Relaxed structures: Co2NiSi6

Films of Co2NiSi6 with (100) faces were cut to different thicknesses. Each has the bulk's composition, and bare surfaces. Indices refer to the conventional cell of the ordered crystal (I4/mmm). On the cubic axes of the simpler crystal in which Co and Ni aren't told apart, (100) is of the type {110}. The in-plane lattice was held at the bulk's, and all atoms relaxed.

Co2NiSi6 (I4/mmm), relaxed in r2SCAN:
{"group": "I4/mmm", "cell": {"a": 3.766, "c": 15.989}, "sites": [["Co", "4e", 0, 0, 0.1658], ["Ni", "2b", 0, 0, 0.5], ["Si", "4d", 0, 0.5, 0.25], ["Si", "8g", 0, 0.5, 0.0854]]}

The (100) surface of Co2NiSi6 (I4/mmm), 3.8 Å film, relaxed in r2SCAN:
18
Lattice="3.7656 0 0 0 15.9893 0 0 0 14.8836" pbc="T T F"
Ni 1.883 0 6.428
Co 1.879 5.323 6.42
Co 1.886 10.667 6.42
Si 0 1.415 6.595
Si 3.763 3.944 6.587
Si 3.763 6.714 6.551
Si 0.002 9.275 6.551
Si 0.002 12.045 6.587
Si 0 14.574 6.595
Si 1.885 1.28 8.333
Si 1.885 4.05 8.296
Si 1.883 6.58 8.289
Si 1.883 9.41 8.289
Si 1.881 11.939 8.296
Si 1.881 14.709 8.333
Co 0.004 2.672 8.464
Ni 0 7.995 8.455
Co 3.762 13.318 8.464

The (100) surface of Co2NiSi6 (I4/mmm), 5.6 Å film, relaxed in r2SCAN (doubtful: the cells may differ in a second way, such as a distortion that only some of them made, so their differences needn't come from the stated change):
27
Lattice="3.7656 0 0 0 15.9893 0 0 0 16.7662" pbc="T T F"
Co 1.883 10.444 6.328
Si 0 11.674 6.345
Si 0 9.107 6.367
Si 0 15.038 6.448
Ni 1.883 0.303 6.62
Si 0 6.566 6.577
Si 0 1.587 6.757
Co 1.883 5.253 6.762
Si 0 3.96 6.875
Co 0 13.304 7.869
Si 1.883 11.946 8.067
Si 1.883 14.579 8.15
Si 1.883 9.327 8.278
Ni 0 7.995 8.383
Si 1.883 6.663 8.488
Si 1.883 1.41 8.617
Si 1.883 4.043 8.699
Co 0 2.685 8.897
Si 0 12.029 9.891
Co 1.883 10.737 10.004
Si 0 14.402 10.009
Ni 1.883 15.687 10.147
Si 0 9.423 10.189
Si 0 0.952 10.318
Si 0 4.315 10.422
Co 1.883 5.545 10.439
Si 0 6.883 10.399

The (100) surface of Co2NiSi6 (I4/mmm), 7.5 Å film, relaxed in r2SCAN:
36
Lattice="3.7656 0 0 0 15.9893 0 0 0 18.6488" pbc="T T F"
Ni 1.883 0 6.377
Si 0 1.438 6.445
Si 0 14.55 6.445
Si 0 3.963 6.531
Co 1.883 5.34 6.492
Si 0 6.739 6.519
Si 0 9.25 6.519
Co 1.883 10.647 6.492
Si 0 12.025 6.531
Si 1.883 1.341 8.258
Si 1.883 6.62 8.337
Si 1.883 9.368 8.338
Si 1.883 14.648 8.259
Co 0 2.641 8.423
Si 1.883 4.015 8.361
Si 1.883 11.974 8.36
Co 0 13.348 8.423
Ni 0 7.994 8.516
Ni 1.883 0.001 10.133
Co 1.883 5.354 10.226
Co 1.883 10.636 10.226
Si 0 1.374 10.312
Si 0 3.98 10.288
Si 0 12.01 10.289
Si 0 14.616 10.311
Si 0 6.653 10.391
Si 0 9.336 10.39
Si 1.883 1.255 12.13
Si 1.883 4.031 12.118
Si 1.883 11.959 12.117
Si 1.883 14.734 12.13
Co 0 2.655 12.157
Si 1.883 6.557 12.204
Si 1.883 9.434 12.204
Co 0 13.337 12.157
Ni 0 7.995 12.272
